Relaxed structures: Fe3Ga

Films of Fe3Ga with (111) faces were cut to different thicknesses. Each has the bulk's composition, and bare surfaces. The in-plane lattice was held at the bulk's, and all atoms relaxed.

Fe3Ga (Pm-3m), spin-polarized, relaxed in PBEsol (GPAW):
{"group": "Pm-3m", "cell": {"a": 3.618}, "sites": [["Fe", "3c", 0, 0.5, 0.5], ["Ga", "1a", 0, 0, 0]]}

The (111) surface of Fe3Ga (Pm-3m), 4.2 Å film, spin-polarized, relaxed in PBEsol (GPAW):
8
Lattice="5.1167 0 0 -2.5583 4.4312 0 0 0 15.0775" pbc="T T F"
Ga 2.558 1.477 6.202
Fe 0 1.492 6.614
Fe -1.266 3.685 6.614
Fe 1.266 3.685 6.614
Fe 1.292 0.746 8.463
Fe 3.825 0.746 8.463
Fe 2.558 2.939 8.463
Ga 0 2.954 8.876

The (111) surface of Fe3Ga (Pm-3m), 6.2 Å film, spin-polarized, relaxed in PBEsol (GPAW):
12
Lattice="5.1167 0 0 -2.5583 4.4312 0 0 0 17.155" pbc="T T F"
Ga 2.558 1.477 6.274
Fe 0 1.439 6.564
Fe -1.313 3.712 6.564
Fe 1.313 3.712 6.564
Fe 1.279 0.739 8.577
Fe 3.837 0.739 8.577
Ga 0 2.954 8.577
Fe 2.558 2.954 8.577
Fe 2.558 0.039 10.591
Fe 1.313 2.196 10.591
Fe 3.804 2.196 10.591
Ga 0 0 10.881

The (111) surface of Fe3Ga (Pm-3m), 8.3 Å film, spin-polarized, relaxed in PBEsol (GPAW):
16
Lattice="5.1167 0 0 -2.5583 4.4312 0 0 0 19.2325" pbc="T T F"
Ga 2.558 1.477 6.262
Fe 0 1.458 6.572
Fe -1.296 3.702 6.572
Fe 1.296 3.702 6.572
Fe 1.296 0.748 8.556
Fe 3.82 0.748 8.556
Fe 2.558 2.934 8.556
Ga 0 2.954 8.626
Ga 0 0 10.607
Fe 2.558 0.02 10.676
Fe 1.296 2.206 10.676
Fe 3.82 2.206 10.676
Fe 0 1.497 12.66
Fe -1.262 3.683 12.66
Fe 1.262 3.683 12.66
Ga 2.558 1.477 12.971
